Relaxed structures from a DFT study of Sn on Te's site in CdTe (F-43m)

They can include metastable forms and reference structures, such as a clean host or a free molecule. Learned potentials proposed many of the starting structures, and made any amorphous part.

A periodic cell (Cd27SnTe26, charge +4), relaxed in HSE06:
54
Lattice="9.7754 0 -9.7754 0 9.7754 -9.7754 9.7754 9.7754 0" pbc="T T T"
Te 14.663 14.635 -17.854
Te 17.882 17.865 -17.905
Sn 12.747 12.736 -16.613
Te 11.304 8.123 -14.686
Te 8.1 11.3 -14.677
Te 14.651 11.511 -14.695
Te 11.472 14.612 -14.701
Te 17.95 14.711 -14.636
Te 14.682 17.934 -14.642
Cd 6.514 6.538 -13.035
Cd 9.765 9.785 -12.994
Cd 13.014 13.039 -12.81
Te 11.277 4.877 -11.462
Te 14.554 8.062 -11.486
Te 17.836 11.418 -11.507
Te 8.094 14.548 -11.473
Te 11.425 17.854 -11.465
Te 8.121 8.152 -11.427
Te 4.863 11.31 -11.437
Te 11.378 11.354 -11.387
Te 14.686 14.697 -11.393
Cd 9.747 6.577 -9.805
Cd 13.031 9.742 -9.802
Cd 6.552 9.789 -9.785
Cd 9.762 13.018 -9.801
Cd 16.191 12.955 -9.794
Cd 12.957 16.208 -9.763
Te 8.095 4.862 -8.289
Te 4.87 8.109 -8.259
Te 11.371 8.138 -8.2
Te 8.175 11.355 -8.185
Te 14.607 11.358 -8.184
Te 11.384 14.582 -8.172
Cd 6.424 6.42 -6.635
Cd 16.21 9.777 -6.584
Cd 9.805 16.216 -6.594
Cd 13.026 6.724 -6.53
Cd 9.772 9.742 -6.542
Cd 6.775 13.046 -6.539
Cd 13.017 12.993 -6.545
Cd 9.25 3.636 -6.165
Cd 3.663 9.28 -6.128
Te 8.084 8.056 -5.026
Te 11.376 11.361 -4.955
Te 4.846 4.838 -4.935
Cd 3.152 6.433 -3.363
Cd 9.778 12.965 -3.365
Cd 6.432 3.171 -3.337
Cd 12.97 9.786 -3.34
Cd 9.588 6.611 -3.178
Cd 6.593 9.567 -3.211
Cd 3.63 3.672 -0.521
Cd 9.393 9.418 -0.398
Cd 6.631 6.624 -0.203

A periodic cell (Cd27SnTe26, charge +3, net moment 1 μB), relaxed in HSE06:
54
Lattice="9.7754 0 -9.7754 0 9.7754 -9.7754 9.7754 9.7754 0" pbc="T T T"
Te 14.692 14.664 -17.898
Te 17.869 17.855 -17.929
Sn 12.774 12.751 -16.575
Te 11.331 8.113 -14.688
Te 8.109 11.313 -14.682
Te 14.677 11.469 -14.664
Te 11.43 14.664 -14.65
Te 17.945 14.696 -14.654
Te 14.678 17.933 -14.656
Cd 6.516 6.533 -13.042
Cd 9.776 9.777 -13.01
Cd 13.017 13.043 -12.877
Te 11.316 4.869 -11.46
Te 14.584 8.084 -11.468
Te 4.875 11.313 -11.45
Te 17.835 11.409 -11.504
Te 8.098 14.577 -11.462
Te 11.402 17.856 -11.466
Te 8.135 8.143 -11.426
Te 11.385 11.369 -11.4
Te 14.676 14.688 -11.399
Cd 9.761 6.552 -9.802
Cd 13.019 9.74 -9.803
Cd 6.548 9.778 -9.786
Cd 9.753 13.02 -9.808
Cd 16.208 12.97 -9.793
Cd 12.965 16.229 -9.773
Te 8.1 4.864 -8.255
Te 4.873 8.106 -8.239
Te 11.382 8.125 -8.182
Te 8.16 11.369 -8.177
Te 14.611 11.361 -8.187
Te 11.38 14.595 -8.181
Cd 6.448 6.451 -6.59
Cd 16.228 9.776 -6.587
Cd 9.796 16.236 -6.592
Cd 13.036 6.655 -6.524
Cd 9.76 9.739 -6.547
Cd 6.697 13.046 -6.535
Cd 13.012 12.999 -6.549
Cd 3.516 9.446 -6.28
Cd 9.389 3.544 -6.246
Te 8.093 8.081 -4.985
Te 11.372 11.362 -4.952
Te 4.852 4.837 -4.934
Cd 6.456 3.198 -3.325
Cd 3.203 6.456 -3.338
Cd 6.535 9.615 -3.258
Cd 12.969 9.777 -3.332
Cd 9.776 12.976 -3.348
Cd 9.624 6.549 -3.232
Cd 3.534 3.535 -0.38
Cd 9.404 9.434 -0.378
Cd 6.558 6.55 -0.162

A periodic cell (Cd27SnTe26, charge +2), relaxed in HSE06:
54
Lattice="9.7754 0 -9.7754 0 9.7754 -9.7754 9.7754 9.7754 0" pbc="T T T"
Te 14.784 14.573 -17.856
Te 18.067 17.887 -17.874
Cd 6.601 9.791 -16.328
Sn 10.869 11.891 -16.264
Cd 13.043 16.218 -16.343
Cd 12.99 9.894 -15.834
Te 11.344 14.417 -14.906
Te 8.427 11.341 -14.787
Te 14.702 17.888 -14.768
Te 17.962 14.69 -14.625
Te 11.43 8.01 -14.46
Te 14.815 11.481 -14.445
Cd 6.73 13.077 -13.189
Cd 6.519 6.566 -13.048
Cd 13.001 13.126 -12.996
Cd 9.767 9.694 -12.905
Cd 13.081 6.42 -12.849
Te 5.055 11.337 -11.605
Te 11.422 17.807 -11.615
Te 11.465 11.362 -11.412
Te 8.227 14.59 -11.378
Te 14.591 14.796 -11.413
Te 8.078 8.132 -11.329
Te 14.725 8.062 -11.259
Te 17.9 11.571 -11.321
Te 11.321 4.793 -11.201
Cd 9.876 12.972 -9.757
Cd 3.214 6.614 -9.713
Cd 6.494 9.809 -9.696
Cd 13.067 9.787 -9.732
Cd 6.647 16.236 -9.693
Cd 6.348 3.557 -9.626
Cd 9.624 6.578 -9.597
Cd 9.659 2.764 -8.954
Te 11.439 8.122 -8.131
Te 4.637 8.412 -8.072
Te 8.209 11.369 -8.139
Te 14.717 11.405 -8.134
Te 11.466 14.627 -8.141
Te 8.049 4.992 -7.924
Cd 3.321 3.252 -6.5
Cd 0.14 6.453 -6.459
Cd 6.259 6.738 -6.492
Cd 9.809 9.74 -6.506
Cd 6.668 12.962 -6.444
Te 8.13 8.137 -4.886
Te 11.419 11.4 -4.915
Te 4.896 4.88 -4.836
Cd 9.704 6.353 -3.41
Cd 13.07 9.759 -3.384
Cd 0.079 3.279 -3.312
Cd 6.521 9.668 -3.156
Cd 3.768 3.514 -0.394
Cd 9.503 9.408 -0.437

A periodic cell (Cd27SnTe26, charge +1, net moment 1 μB), relaxed in HSE06:
54
Lattice="9.7754 0 -9.7754 0 9.7754 -9.7754 9.7754 9.7754 0" pbc="T T T"
Te 13.882 13.884 -17.939
Te 18.367 18.361 -17.928
Sn 11.909 11.816 -17.368
Te 17.759 14.679 -14.959
Te 14.665 17.76 -14.969
Te 11.418 8.104 -14.572
Te 8.116 11.395 -14.579
Te 14.751 11.372 -14.421
Te 11.388 14.699 -14.448
Cd 16.247 16.272 -13.167
Cd 9.776 9.765 -12.977
Cd 13.029 13.008 -12.902
Cd 9.747 16.366 -12.873
Te 11.209 4.879 -11.631
Te 4.85 11.229 -11.613
Te 8.068 8.088 -11.48
Te 18.023 11.453 -11.407
Te 14.69 14.701 -11.403
Te 11.458 18.036 -11.392
Te 14.675 8.098 -11.29
Te 11.377 11.37 -11.326
Te 8.121 14.665 -11.282
Cd 10.371 0.652 -9.792
Cd 6.548 3.275 -9.818
Cd 9.718 6.504 -9.84
Cd 3.268 6.566 -9.804
Cd 6.476 9.746 -9.833
Cd 13.029 9.782 -9.694
Cd 9.787 13.024 -9.676
Te 11.352 8.077 -8.191
Te 8.072 11.353 -8.18
Te 14.691 11.431 -8.167
Te 11.441 14.687 -8.155
Te 8.16 4.871 -8.137
Te 4.882 8.158 -8.12
Cd 6.567 0.043 -6.575
Cd 12.872 6.309 -6.622
Cd 0.041 6.574 -6.566
Cd 9.733 9.741 -6.561
Cd 6.301 12.9 -6.611
Cd 6.538 6.54 -6.507
Cd 13.03 13.028 -6.527
Cd 9.652 3.43 -6.268
Cd 3.445 9.668 -6.23
Te 11.374 11.368 -4.971
Te 4.9 4.88 -4.91
Te 8.157 8.12 -4.845
Cd 13.055 9.589 -3.538
Cd 9.582 13.06 -3.544
Cd 6.47 3.32 -3.207
Cd 3.326 6.464 -3.219
Cd 6.611 9.711 -3.107
Cd 2.713 2.765 -0.628
Cd 7.129 7.127 -0.198

A periodic cell (Cd27SnTe26, net moment 2 μB), relaxed in HSE06:
54
Lattice="9.7754 0 -9.7754 0 9.7754 -9.7754 9.7754 9.7754 0" pbc="T T T"
Te 17.938 17.942 -17.969
Sn 11.394 11.339 -17.945
Te 14.669 14.646 -17.903
Cd 9.787 6.571 -16.314
Cd 16.318 13.046 -16.267
Cd 13.08 9.945 -16.226
Cd 9.756 13.05 -16.219
Te 11.435 8.169 -14.68
Te 8.137 11.361 -14.652
Te 17.937 14.706 -14.68
Te 14.664 17.918 -14.672
Te 14.748 11.43 -14.575
Te 11.436 14.651 -14.65
Cd 19.524 13.043 -13.057
Cd 6.518 6.533 -13.032
Cd 13.012 6.513 -13.046
Cd 9.801 9.758 -13.02
Cd 13.066 13.051 -12.997
Cd 9.784 16.278 -13.027
Te 17.836 11.418 -11.495
Te 11.386 4.863 -11.41
Te 8.154 8.135 -11.393
Te 14.648 8.095 -11.393
Te 4.897 11.356 -11.424
Te 11.412 11.4 -11.401
Te 8.147 14.638 -11.403
Te 14.659 14.704 -11.378
Te 11.368 17.926 -11.407
Cd 9.738 0.146 -9.847
Cd 9.784 6.517 -9.764
Cd 3.24 6.569 -9.76
Cd 13.049 9.782 -9.78
Cd 9.785 13.032 -9.765
Cd 16.285 13.041 -9.794
Cd 6.532 16.284 -9.759
Cd 6.521 9.756 -9.749
Te 8.157 4.855 -8.152
Te 11.405 8.149 -8.149
Te 4.862 8.173 -8.107
Te 8.145 11.399 -8.143
Te 14.666 11.402 -8.15
Te 11.403 14.667 -8.146
Cd 6.503 6.508 -6.541
Cd 13.033 6.531 -6.522
Cd 9.768 9.779 -6.51
Cd 16.297 9.756 -6.549
Cd 13.027 13.033 -6.526
Te 4.879 4.873 -4.895
Te 8.156 8.094 -4.909
Te 11.397 11.402 -4.893
Cd 6.513 3.275 -3.263
Cd 6.516 9.68 -3.261
Cd 13.002 9.753 -3.271
Cd 3.323 3.284 -0.053

A periodic cell (Cd27SnTe26, charge -1, net moment 1 μB), relaxed in HSE06:
54
Lattice="9.7754 0 -9.7754 0 9.7754 -9.7754 9.7754 9.7754 0" pbc="T T T"
Te 17.923 17.898 -17.964
Sn 11.404 11.298 -17.915
Te 14.66 14.685 -17.918
Cd 6.59 9.802 -16.321
Cd 12.942 9.76 -16.331
Cd 16.241 13.01 -16.292
Cd 19.53 16.297 -16.31
Te 14.649 11.342 -14.679
Te 8.226 11.466 -14.739
Te 17.899 14.636 -14.692
Te 14.704 17.973 -14.671
Te 11.396 8.069 -14.635
Te 11.457 14.717 -14.634
Cd 9.777 9.782 -13.089
Cd 13.07 13.018 -13.064
Cd 16.293 16.289 -13.054
Cd 3.27 9.788 -13.014
Cd 16.284 9.803 -13.042
Cd 6.522 12.971 -13.035
Cd 19.509 13.02 -13.036
Te 11.341 4.915 -11.437
Te 14.664 8.127 -11.418
Te 8.112 8.188 -11.436
Te 11.404 11.396 -11.43
Te 17.921 11.354 -11.42
Te 8.132 14.635 -11.421
Te 14.686 14.637 -11.416
Te 11.425 17.87 -11.446
Te 4.816 11.453 -11.345
Cd 6.568 3.249 -9.795
Cd 3.29 6.52 -9.792
Cd 9.736 6.57 -9.8
Cd 0.101 9.802 -9.77
Cd 6.46 9.781 -9.771
Cd 13.047 9.788 -9.796
Cd 9.779 13.033 -9.787
Cd 12.864 3.353 -9.665
Te 8.143 4.913 -8.163
Te 11.401 8.158 -8.162
Te 8.132 11.396 -8.161
Te 14.678 11.404 -8.16
Te 11.408 14.654 -8.163
Te 4.905 8.099 -8.128
Cd 9.962 3.376 -6.639
Cd 6.52 6.502 -6.499
Cd 13.066 6.574 -6.51
Cd 9.764 9.784 -6.52
Cd 13.031 13.033 -6.53
Te 4.895 4.846 -4.878
Te 8.143 8.136 -4.886
Te 11.402 11.398 -4.89
Cd 9.766 6.516 -3.256
Cd 3.263 6.49 -3.247
Cd 6.517 6.515 -0.003

A periodic cell (Cd27SnTe26, charge -2), relaxed in HSE06:
54
Lattice="9.7754 0 -9.7754 0 9.7754 -9.7754 9.7754 9.7754 0" pbc="T T T"
Cd 9.915 9.888 -19.368
Te 14.671 14.675 -17.99
Sn 11.446 11.479 -17.879
Te 17.909 17.903 -17.931
Cd 12.936 9.82 -16.424
Cd 9.827 12.954 -16.364
Cd 16.223 13.035 -16.322
Cd 13.017 16.235 -16.325
Cd 19.521 16.306 -16.279
Cd 16.301 19.522 -16.287
Te 11.406 8.117 -14.668
Te 8.103 11.398 -14.654
Te 14.65 11.359 -14.692
Te 17.91 14.607 -14.681
Te 11.364 14.68 -14.655
Te 14.636 17.879 -14.686
Cd 9.767 9.77 -13.083
Cd 13.031 13.032 -13.105
Cd 16.282 16.263 -13.056
Cd 9.767 3.26 -12.989
Cd 13.01 6.545 -13.028
Cd 16.311 9.884 -13.03
Cd 9.829 16.342 -13.024
Cd 13.04 19.534 -13.025
Te 4.921 11.402 -11.465
Te 11.434 4.891 -11.428
Te 8.153 8.111 -11.434
Te 14.679 8.167 -11.433
Te 11.395 11.395 -11.427
Te 17.956 11.369 -11.367
Te 14.659 14.615 -11.419
Te 8.157 14.683 -11.424
Te 11.404 17.933 -11.389
Cd 6.568 3.264 -9.777
Cd 3.284 6.535 -9.808
Cd 9.774 6.476 -9.791
Cd 16.298 6.545 -9.781
Cd 6.503 9.761 -9.826
Cd 13.041 9.783 -9.789
Cd 9.776 13.049 -9.788
Cd 3.195 12.922 -9.736
Te 4.918 8.121 -8.166
Te 11.393 8.142 -8.165
Te 8.132 11.396 -8.177
Te 11.407 14.668 -8.154
Te 8.127 4.909 -8.121
Te 14.666 11.401 -8.145
Cd 3.267 3.279 -6.513
Cd 6.531 6.557 -6.526
Cd 9.764 9.789 -6.524
Te 4.889 4.914 -4.892
Te 8.145 8.167 -4.868
Te 11.407 11.403 -4.892
Cd 6.527 3.283 -3.274

A periodic cell (Cd27SnTe26, charge -1, net moment 1 μB), relaxed in HSE06:
54
Lattice="9.7754 0 -9.7754 0 9.7754 -9.7754 9.7754 9.7754 0" pbc="T T T"
Cd 9.843 9.802 -19.462
Sn 11.436 11.347 -17.945
Te 14.694 14.698 -17.931
Te 17.902 17.876 -17.933
Cd 12.93 9.797 -16.333
Cd 16.251 13.014 -16.295
Cd 19.528 16.284 -16.284
Cd 16.307 19.534 -16.309
Te 14.664 11.345 -14.678
Te 8.191 11.411 -14.725
Te 17.903 14.623 -14.67
Te 11.445 14.674 -14.664
Te 11.398 8.086 -14.645
Te 14.661 17.942 -14.649
Cd 9.779 9.76 -13.065
Cd 13.065 13.004 -13.067
Cd 9.808 16.297 -13.052
Cd 3.257 9.794 -12.991
Cd 16.311 9.81 -13.047
Cd 6.526 12.992 -13.047
Cd 19.531 13.017 -13.014
Cd 16.284 16.275 -13.048
Te 11.382 4.935 -11.465
Te 14.677 8.143 -11.425
Te 8.104 8.169 -11.427
Te 11.399 11.39 -11.424
Te 17.936 11.351 -11.405
Te 4.828 11.471 -11.358
Te 8.156 14.641 -11.444
Te 14.662 14.634 -11.413
Te 11.402 17.895 -11.418
Cd 3.281 6.536 -9.789
Cd 9.759 6.548 -9.821
Cd 6.459 9.791 -9.783
Cd 13.04 9.777 -9.79
Cd 9.78 13.041 -9.784
Cd 16.318 13.008 -9.809
Cd 12.886 3.379 -9.669
Te 8.143 4.896 -8.191
Te 11.398 8.143 -8.163
Te 8.136 11.397 -8.167
Te 14.666 11.396 -8.152
Te 11.407 14.661 -8.157
Te 4.897 8.123 -8.132
Cd 9.861 3.326 -6.597
Cd 3.259 3.27 -6.524
Cd 6.542 6.522 -6.539
Cd 13.059 6.541 -6.529
Cd 9.773 9.791 -6.524
Te 4.919 4.865 -4.904
Te 8.158 8.133 -4.896
Te 11.41 11.402 -4.89
Cd 3.296 6.519 -3.28
Cd 6.537 6.517 -0.037

A periodic cell (Cd27SnTe26), relaxed in HSE06:
54
Lattice="9.7754 0 -9.7754 0 9.7754 -9.7754 9.7754 9.7754 0" pbc="T T T"
Te 13.893 13.901 -17.914
Te 18.361 18.358 -17.916
Sn 11.852 11.826 -17.371
Cd 16.05 12.882 -16.356
Cd 9.812 6.586 -16.306
Te 14.669 17.756 -14.961
Te 17.766 14.657 -14.939
Te 11.458 8.155 -14.63
Te 8.137 11.468 -14.612
Te 14.697 11.323 -14.452
Te 11.325 14.73 -14.418
Cd 16.252 16.267 -13.155
Cd 9.784 9.801 -13.05
Cd 13.01 13.018 -12.962
Cd 16.357 9.759 -12.878
Cd 9.732 16.385 -12.838
Te 11.221 4.872 -11.599
Te 4.871 11.21 -11.602
Te 8.111 8.099 -11.517
Te 18.034 11.431 -11.376
Te 14.691 14.665 -11.425
Te 11.47 18.027 -11.374
Te 14.66 8.105 -11.29
Te 11.372 11.379 -11.338
Te 8.097 14.67 -11.257
Cd 6.562 3.278 -9.805
Cd 3.291 6.541 -9.81
Cd 9.698 6.497 -9.824
Cd 6.505 9.709 -9.836
Cd 13.011 9.785 -9.692
Cd 9.783 13.02 -9.674
Te 11.349 8.071 -8.175
Te 8.067 11.349 -8.17
Te 14.688 11.424 -8.158
Te 8.121 4.906 -8.126
Te 4.955 8.077 -8.145
Te 11.431 14.69 -8.146
Cd 12.852 6.28 -6.582
Cd 9.723 9.731 -6.551
Cd 6.587 0.06 -6.537
Cd 6.543 6.513 -6.454
Cd 3.415 9.721 -6.489
Cd 13.028 13.029 -6.521
Cd 9.773 3.396 -6.437
Te 11.371 11.361 -4.958
Te 4.874 4.875 -4.871
Te 8.14 8.137 -4.813
Cd 13.059 9.582 -3.524
Cd 9.587 13.052 -3.5
Cd 6.478 3.301 -3.204
Cd 3.274 6.498 -3.229
Cd 2.756 2.758 -0.589
Cd 7.094 7.126 -0.165
Cd 0.668 0.665 -0.002

A periodic cell (Cd27SnTe26, charge +4), relaxed in DD-RSH-CAM:
54
Lattice="9.7754 0 -9.7754 0 9.7754 -9.7754 9.7754 9.7754 0" pbc="T T T"
Te 17.883 17.866 -17.905
Te 14.66 14.633 -17.843
Sn 12.742 12.729 -16.619
Te 11.299 8.129 -14.69
Te 8.104 11.296 -14.68
Te 14.649 11.522 -14.697
Te 11.483 14.609 -14.705
Te 17.954 14.715 -14.633
Te 14.685 17.938 -14.638
Cd 6.515 6.538 -13.034
Cd 9.765 9.784 -12.992
Cd 13.016 13.04 -12.803
Te 11.271 4.874 -11.458
Te 14.553 8.058 -11.49
Te 17.836 11.418 -11.508
Te 8.092 14.548 -11.475
Te 11.425 17.855 -11.464
Te 8.121 8.154 -11.427
Te 4.859 11.306 -11.432
Te 11.378 11.354 -11.386
Te 14.689 14.702 -11.389
Cd 9.746 6.578 -9.806
Cd 13.033 9.74 -9.804
Cd 6.553 9.788 -9.785
Cd 9.76 13.019 -9.803
Cd 16.191 12.953 -9.795
Cd 12.955 16.208 -9.763
Te 8.099 4.858 -8.294
Te 4.866 8.114 -8.264
Te 11.371 8.14 -8.201
Te 8.177 11.354 -8.184
Te 14.606 11.358 -8.183
Te 11.384 14.58 -8.172
Cd 6.422 6.419 -6.644
Cd 16.211 9.776 -6.585
Cd 9.806 16.216 -6.596
Cd 13.028 6.732 -6.528
Cd 9.77 9.739 -6.541
Cd 6.783 13.048 -6.536
Cd 13.019 12.994 -6.543
Cd 9.256 3.631 -6.17
Cd 3.659 9.285 -6.132
Te 8.081 8.053 -5.027
Te 11.376 11.361 -4.956
Te 4.849 4.841 -4.932
Cd 3.144 6.432 -3.364
Cd 9.778 12.962 -3.364
Cd 6.431 3.164 -3.337
Cd 12.968 9.786 -3.339
Cd 9.596 6.602 -3.187
Cd 6.586 9.573 -3.219
Cd 3.625 3.669 -0.515
Cd 9.409 9.434 -0.383
Cd 6.623 6.616 -0.195

A periodic cell (Cd27SnTe26, charge +3, net moment 1 μB), relaxed in DD-RSH-CAM:
54
Lattice="9.7754 0 -9.7754 0 9.7754 -9.7754 9.7754 9.7754 0" pbc="T T T"
Te 14.689 14.661 -17.893
Te 17.87 17.856 -17.927
Sn 12.778 12.756 -16.571
Te 11.326 8.117 -14.689
Te 8.112 11.308 -14.684
Te 14.673 11.475 -14.668
Te 11.435 14.662 -14.653
Te 17.947 14.7 -14.651
Te 14.68 17.935 -14.653
Cd 6.516 6.533 -13.042
Cd 9.775 9.776 -13.008
Cd 13.019 13.045 -12.873
Te 11.31 4.867 -11.457
Te 14.583 8.083 -11.469
Te 17.836 11.412 -11.504
Te 8.097 14.575 -11.463
Te 11.404 17.857 -11.464
Te 8.135 8.144 -11.426
Te 4.873 11.309 -11.447
Te 11.385 11.368 -11.399
Te 14.679 14.692 -11.397
Cd 9.76 6.553 -9.803
Cd 13.019 9.74 -9.803
Cd 6.55 9.777 -9.787
Cd 9.753 13.019 -9.808
Cd 16.207 12.969 -9.793
Cd 12.965 16.228 -9.773
Te 8.103 4.862 -8.26
Te 4.872 8.109 -8.244
Te 11.382 8.125 -8.183
Te 8.161 11.368 -8.177
Te 14.61 11.361 -8.187
Te 11.381 14.594 -8.18
Cd 6.447 6.449 -6.596
Cd 16.227 9.776 -6.587
Cd 9.797 16.235 -6.592
Cd 13.038 6.659 -6.523
Cd 9.76 9.738 -6.548
Cd 6.702 13.047 -6.533
Cd 13.013 12.999 -6.548
Cd 9.396 3.534 -6.256
Cd 3.506 9.452 -6.29
Te 8.092 8.08 -4.987
Te 11.372 11.362 -4.953
Te 4.854 4.839 -4.933
Cd 6.456 3.193 -3.326
Cd 3.198 6.455 -3.338
Cd 6.531 9.62 -3.262
Cd 12.969 9.776 -3.332
Cd 9.775 12.975 -3.348
Cd 9.629 6.546 -3.235
Cd 3.524 3.526 -0.374
Cd 9.418 9.45 -0.363
Cd 6.555 6.547 -0.157

A periodic cell (Cd27SnTe26, charge +2), relaxed in DD-RSH-CAM:
54
Lattice="9.7754 0 -9.7754 0 9.7754 -9.7754 9.7754 9.7754 0" pbc="T T T"
Te 14.781 14.57 -17.85
Te 18.073 17.893 -17.87
Cd 6.603 9.793 -16.324
Sn 10.869 11.892 -16.262
Cd 13.039 16.215 -16.34
Cd 12.99 9.896 -15.833
Te 11.33 14.408 -14.921
Te 8.437 11.353 -14.799
Te 14.701 17.888 -14.771
Te 17.961 14.693 -14.624
Te 11.431 8.008 -14.458
Te 14.818 11.484 -14.44
Cd 6.736 13.075 -13.196
Cd 6.518 6.566 -13.049
Cd 12.997 13.129 -13.002
Cd 9.765 9.695 -12.909
Cd 13.077 6.416 -12.844
Te 5.06 11.335 -11.61
Te 11.423 17.803 -11.62
Te 11.466 11.362 -11.417
Te 8.226 14.591 -11.376
Te 14.587 14.799 -11.415
Te 8.076 8.133 -11.329
Te 14.726 8.059 -11.257
Te 17.893 11.575 -11.318
Te 11.315 4.791 -11.192
Cd 9.877 12.971 -9.759
Cd 3.214 6.615 -9.712
Cd 6.492 9.807 -9.695
Cd 13.067 9.787 -9.734
Cd 6.648 16.235 -9.685
Cd 6.347 3.562 -9.626
Cd 9.62 6.577 -9.593
Cd 9.667 2.779 -8.965
Te 11.441 8.122 -8.131
Te 4.63 8.419 -8.072
Te 8.21 11.368 -8.141
Te 14.72 11.404 -8.136
Te 11.468 14.626 -8.142
Te 8.056 4.984 -7.906
Cd 3.323 3.251 -6.499
Cd 0.141 6.452 -6.459
Cd 6.256 6.739 -6.495
Cd 9.808 9.737 -6.505
Cd 6.669 12.959 -6.443
Te 8.129 8.136 -4.885
Te 11.418 11.4 -4.915
Te 4.897 4.881 -4.834
Cd 9.707 6.346 -3.417
Cd 13.07 9.757 -3.385
Cd 0.076 3.278 -3.312
Cd 6.524 9.669 -3.153
Cd 3.763 3.502 -0.386
Cd 9.51 9.413 -0.436

A periodic cell (Cd27SnTe26, charge +1, net moment 1 μB), relaxed in DD-RSH-CAM:
54
Lattice="9.7754 0 -9.7754 0 9.7754 -9.7754 9.7754 9.7754 0" pbc="T T T"
Te 13.883 13.886 -17.957
Te 18.375 18.369 -17.926
Sn 11.921 11.828 -17.365
Te 17.754 14.682 -14.967
Te 14.668 17.755 -14.977
Te 11.414 8.1 -14.569
Te 8.112 11.392 -14.577
Te 14.757 11.376 -14.418
Te 11.39 14.703 -14.446
Cd 16.247 16.271 -13.169
Cd 9.775 9.764 -12.976
Cd 13.029 13.007 -12.901
Cd 9.745 16.364 -12.87
Te 11.203 4.885 -11.638
Te 4.855 11.225 -11.619
Te 8.067 8.088 -11.48
Te 18.027 11.449 -11.404
Te 14.691 14.703 -11.403
Te 11.453 18.041 -11.388
Te 14.672 8.093 -11.283
Te 11.376 11.37 -11.325
Te 8.116 14.663 -11.275
Cd 10.369 0.65 -9.783
Cd 6.548 3.273 -9.82
Cd 9.718 6.506 -9.841
Cd 3.266 6.566 -9.805
Cd 6.478 9.746 -9.833
Cd 13.029 9.783 -9.693
Cd 9.788 13.023 -9.674
Te 11.353 8.077 -8.191
Te 8.072 11.355 -8.179
Te 14.692 11.432 -8.166
Te 11.442 14.689 -8.155
Te 8.16 4.871 -8.139
Te 4.881 8.158 -8.122
Cd 6.568 0.041 -6.576
Cd 12.875 6.305 -6.627
Cd 0.04 6.575 -6.567
Cd 9.733 9.741 -6.56
Cd 6.298 12.902 -6.616
Cd 6.539 6.539 -6.509
Cd 13.03 13.027 -6.526
Cd 9.647 3.432 -6.263
Cd 3.449 9.662 -6.222
Te 11.374 11.368 -4.966
Te 4.901 4.881 -4.913
Te 8.157 8.119 -4.845
Cd 13.057 9.583 -3.542
Cd 9.576 13.061 -3.548
Cd 6.471 3.321 -3.207
Cd 3.328 6.463 -3.219
Cd 6.611 9.707 -3.103
Cd 2.714 2.768 -0.642
Cd 7.124 7.121 -0.181

A periodic cell (Cd27SnTe26, net moment 2 μB), relaxed in DD-RSH-CAM:
54
Lattice="9.7754 0 -9.7754 0 9.7754 -9.7754 9.7754 9.7754 0" pbc="T T T"
Te 17.939 17.942 -17.97
Sn 11.394 11.339 -17.945
Te 14.67 14.647 -17.902
Cd 9.788 6.571 -16.315
Cd 16.319 13.046 -16.267
Cd 13.087 9.944 -16.218
Cd 9.754 13.052 -16.215
Te 11.436 8.169 -14.681
Te 8.136 11.36 -14.65
Te 17.938 14.707 -14.68
Te 14.665 17.919 -14.672
Te 14.754 11.434 -14.569
Te 11.437 14.653 -14.649
Cd 19.524 13.043 -13.058
Cd 6.518 6.532 -13.032
Cd 13.012 6.512 -13.046
Cd 9.801 9.758 -13.019
Cd 13.066 13.052 -12.996
Cd 9.784 16.277 -13.027
Te 17.83 11.421 -11.501
Te 11.386 4.864 -11.41
Te 8.154 8.135 -11.393
Te 14.646 8.093 -11.391
Te 4.899 11.354 -11.426
Te 11.412 11.401 -11.401
Te 8.147 14.639 -11.402
Te 14.658 14.706 -11.377
Te 11.368 17.925 -11.406
Cd 9.73 0.142 -9.856
Cd 9.784 6.517 -9.763
Cd 3.24 6.568 -9.759
Cd 13.049 9.782 -9.78
Cd 9.785 13.032 -9.765
Cd 16.284 13.041 -9.794
Cd 6.533 16.282 -9.759
Cd 6.521 9.755 -9.748
Te 8.157 4.855 -8.151
Te 4.86 8.174 -8.105
Te 11.405 8.151 -8.149
Te 8.145 11.399 -8.143
Te 14.666 11.403 -8.149
Te 11.404 14.666 -8.146
Cd 6.503 6.507 -6.542
Cd 13.033 6.532 -6.522
Cd 9.768 9.779 -6.51
Cd 16.297 9.756 -6.549
Cd 13.027 13.033 -6.526
Te 4.879 4.874 -4.895
Te 8.157 8.092 -4.911
Te 11.397 11.402 -4.893
Cd 6.513 3.275 -3.264
Cd 6.516 9.674 -3.261
Cd 13.001 9.752 -3.271
Cd 3.327 3.286 -0.057

A periodic cell (Cd27SnTe26, charge -1, net moment 1 μB), relaxed in DD-RSH-CAM:
54
Lattice="9.7754 0 -9.7754 0 9.7754 -9.7754 9.7754 9.7754 0" pbc="T T T"
Te 17.922 17.898 -17.965
Sn 11.404 11.294 -17.914
Te 14.662 14.687 -17.918
Cd 6.592 9.804 -16.321
Cd 12.947 9.751 -16.324
Cd 16.241 13.008 -16.293
Cd 19.53 16.297 -16.311
Te 14.65 11.341 -14.678
Te 8.229 11.472 -14.742
Te 17.899 14.636 -14.694
Te 14.705 17.975 -14.671
Te 11.395 8.066 -14.631
Te 11.459 14.721 -14.63
Cd 9.776 9.783 -13.091
Cd 13.07 13.017 -13.064
Cd 16.293 16.289 -13.054
Cd 3.271 9.789 -13.013
Cd 16.284 9.8 -13.042
Cd 6.522 12.969 -13.035
Cd 19.509 13.019 -13.037
Te 11.339 4.918 -11.44
Te 14.664 8.128 -11.418
Te 8.111 8.19 -11.436
Te 11.404 11.397 -11.43
Te 17.919 11.354 -11.422
Te 8.131 14.634 -11.421
Te 14.686 14.636 -11.415
Te 11.427 17.867 -11.449
Te 4.814 11.458 -11.342
Cd 6.567 3.248 -9.794
Cd 3.289 6.519 -9.791
Cd 9.736 6.57 -9.801
Cd 0.096 9.795 -9.778
Cd 6.459 9.782 -9.771
Cd 13.047 9.788 -9.796
Cd 9.779 13.033 -9.787
Cd 12.863 3.358 -9.667
Te 8.14 4.916 -8.162
Te 11.402 8.158 -8.162
Te 8.132 11.397 -8.161
Te 14.677 11.404 -8.159
Te 11.408 14.654 -8.163
Te 4.908 8.097 -8.127
Cd 9.962 3.382 -6.637
Cd 6.52 6.501 -6.496
Cd 13.066 6.575 -6.51
Cd 9.764 9.784 -6.52
Cd 13.031 13.033 -6.53
Te 4.895 4.844 -4.877
Te 8.143 8.137 -4.887
Te 11.403 11.398 -4.89
Cd 9.763 6.515 -3.256
Cd 3.267 6.488 -3.247
Cd 6.517 6.514 -0.005
